Crystal record: Pd4CuAuSn4 (C2/m)

Pd4CuAuSn4 was modelled from Pd2AgSn2 (P-3m1) by replacing Ag by Au, then replacing 50% of the Au by Cu in an ordered pattern.

The geometry is from r2SCAN (our DFT code, 500 eV cutoff) under symmetry constraints. Values from the hybrid HSE06 (our DFT code) and PBEsol (our DFT code) follow a separate relaxation.

Computing times, on virtual CPUs of a shared AMD EPYC server
Method | k-points | One run
r2SCAN (our DFT code) | 8×8×8 | 2.5 min on 2 CPUs
PBEsol (our DFT code) | 8×8×8 | 1.7 min on 2 CPUs
r2SCAN+SOC (our DFT code) | 8×8×8 | 2.2 min on 8 CPUs
OFR2 (VASP) | 8×8×8 | not given
HSE06 (our DFT code) | 8×8×8 | 1.9 min on 16 CPUs
HSE12s (our DFT code) | 8×8×8 | 2.3 min on 16 CPUs
One run is the wall time to compute the 10-atom cell from scratch, at fixed geometry with those k-points, plus any analysis of its bands, orbitals and charges, which differs between methods.

HSE06 tends to make a metal's bands too wide and its moments too large, so a GGA is often nearer to measurement. The density of states is a broadened average over interpolated bands, and can be 20% or more from the value at the Fermi level itself.

The crystal is monoclinic (C2/m). Its primitive cell in extended XYZ format, in Å:
10
Lattice="2.2278 -3.8586 0 -4.5236 -0.0392 -5.4818 4.4987 0.0249 -5.4612" pbc="T T T"
Pd -2.323 -1.341 -4.557
Pd 2.323 -1.231 -4.516
Pd 4.526 -2.532 -6.386
Pd -0.12 -2.642 -6.427
Cu 0 0 0
Au -0.012 -0.007 -5.472
Sn 2.223 -1.289 -7.248
Sn 2.208 -1.298 -1.806
Sn -0.02 -2.584 -3.695
Sn -0.005 -2.575 -9.137

At 0 K, r2SCAN finds no imaginary vibration at the zone centre. Its r2SCAN energy of mixing from Pd2AuSn2 and Pd2CuSn2 in the P-3m1 structure is +4 meV/atom.

Formation energy (eV/atom): r2SCAN gives −0.347, HSE06 gives −0.490, PBEsol gives −0.390
Volume per atom (Å³): r2SCAN gives 19.13, HSE06 gives 19.12, PBEsol gives 18.79
Bulk modulus (GPa): PBEsol gives 118
Density of states within 0.4 eV of E_F (states/eV per atom): r2SCAN gives 0.29, HSE06 gives 0.25, PBEsol gives 0.30
Shear modulus (GPa): PBEsol gives 30
Debye temperature from elasticity (K): PBEsol gives 217

It has no band gap in r2SCAN. It has none in HSE06 or HSE12s either. The machine-learned potential MACE-MPA-0 disagrees on the bulk modulus, giving 85 GPa.